Relaxed structures: CdZnTe2

In CdZnTe2, every Zn atom was replaced by Mg or Hg. Each began in the structure of CdZnTe2, and the atoms and the lattice relaxed within its symmetry.

CdZnTe2 (P3m1), relaxed in PBE (Quantum ESPRESSO):
{"group": "P3m1", "cell": {"a": 4.509, "c": 7.454}, "sites": [["Cd", "1a", 0, 0, 0.9951], ["Te", "1a", 0, 0, 0.6122], ["Te", "1b", "1/3", "2/3", 0.1414], ["Zn", "1b", "1/3", "2/3", 0.5012]]}

CdMgTe2 (P3m1), relaxed in PBE (Quantum ESPRESSO):
{"group": "P3m1", "cell": {"a": 4.643, "c": 7.577}, "sites": [["Cd", "1c", "2/3", "1/3", 0.002], ["Mg", "1a", 0, 0, 0.4973], ["Te", "1a", 0, 0, 0.8705], ["Te", "1c", "2/3", "1/3", 0.3802]]}

CdMgTe2 (P3m1), relaxed in PBEsol+D3 (SIESTA):
{"group": "P3m1", "cell": {"a": 4.54, "c": 7.318}, "sites": [["Cd", "1a", 0, 0, 0.0008], ["Mg", "1b", "1/3", "2/3", 0.5034], ["Te", "1a", 0, 0, 0.6201], ["Te", "1b", "1/3", "2/3", 0.1257]]}

CdHgTe2 (P3m1), relaxed in PBE (Quantum ESPRESSO):
{"group": "P3m1", "cell": {"a": 4.688, "c": 7.684}, "sites": [["Cd", "1a", 0, 0, 0.0006], ["Hg", "1b", "1/3", "2/3", 0.4994], ["Te", "1a", 0, 0, 0.6259], ["Te", "1b", "1/3", "2/3", 0.1241]]}

CdHgTe2 (P3m1), relaxed in PBEsol+D3 (SIESTA):
{"group": "P3m1", "cell": {"a": 4.543, "c": 7.326}, "sites": [["Cd", "1a", 0, 0, 0.0014], ["Hg", "1b", "1/3", "2/3", 0.5035], ["Te", "1a", 0, 0, 0.6224], ["Te", "1b", "1/3", "2/3", 0.1228]]}
